Relaxed structures: CaAu5

One point defect at a time was put into CaAu5: Ca vacancy; Au vacancy (16-fold site); O interstitial. The perfect cell has 24 atoms. Its lattice was held, and the atoms relaxed.

CaAu5 (F-43m), relaxed in PBEsol:
{"group": "F-43m", "cell": {"a": 7.72}, "sites": [["Au", "4c", 0.25, 0.25, 0.25], ["Au", "16e", 0.1247, 0.1247, 0.6247], ["Ca", "4a", 0, 0, 0]]}

A neutral Ca vacancy in CaAu5 (F-43m), 24-atom cell, relaxed in PBEsol:
23
Lattice="0 0 7.72 7.72 0 0 0 7.72 0" pbc="T T T"
Au 4.979 0.822 0.796
Au 6.891 2.781 0.823
Au 0.845 4.959 1.061
Au 2.81 6.854 1.07
Au 1.972 1.917 1.941
Au 5.784 5.751 1.93
Au 6.918 0.822 2.735
Au 4.934 2.757 2.78
Au 2.985 4.703 2.785
Au 1.093 6.648 3.225
Ca 0.016 3.817 3.816
Ca 3.903 7.695 3.811
Au 2.983 2.763 4.731
Au 4.929 4.703 4.729
Au 6.644 6.854 4.904
Au 0.822 1.059 4.96
Au 5.773 1.917 5.742
Au 1.698 6.017 6.016
Au 1.07 3.23 6.644
Au 4.489 6.648 6.621
Au 2.754 1.059 6.892
Au 6.653 4.959 6.869
Ca 3.898 3.817 7.698

A neutral Au vacancy (16-fold site) in CaAu5 (F-43m), 24-atom cell, relaxed in PBEsol:
{"group": "P-43m", "cell": {"a": 7.72}, "sites": [["Au", "3c", 0, 0.5, 0.5], ["Au", "4e", 0.3747, 0.3747, 0.3747], ["Au", "12i", 0.1253, 0.1253, 0.3746], ["Ca", "4e", 0.2487, 0.2487, 0.7513]]}

A neutral O interstitial in CaAu5 (F-43m), 24-atom cell, relaxed in PBEsol:
25
Lattice="0 0 7.72 7.72 0 0 0 7.72 0" pbc="T T T"
Ca 3.88 3.84 0.015
Ca 0.02 7.7 0.015
Au 4.882 0.938 0.966
Au 6.711 2.93 1.014
Au 0.93 4.869 1.014
Au 2.922 6.698 0.966
Au 2.209 1.651 1.574
Au 5.775 5.805 1.913
Au 4.764 2.92 2.927
Au 0.94 6.816 2.927
Au 6.679 0.978 2.989
Au 2.882 4.901 2.989
O 1.224 2.636 3.069
Ca 3.857 0.003 3.866
Ca 7.62 3.96 3.952
Au 4.827 4.831 4.855
Au 6.749 6.753 4.855
Au 0.903 0.956 4.951
Au 2.904 2.957 4.951
Au 5.775 1.882 5.819
Au 1.978 5.805 5.819
Au 2.949 0.911 6.723
Au 6.785 4.795 6.777
Au 4.867 6.713 6.799
Au 0.978 2.882 6.872
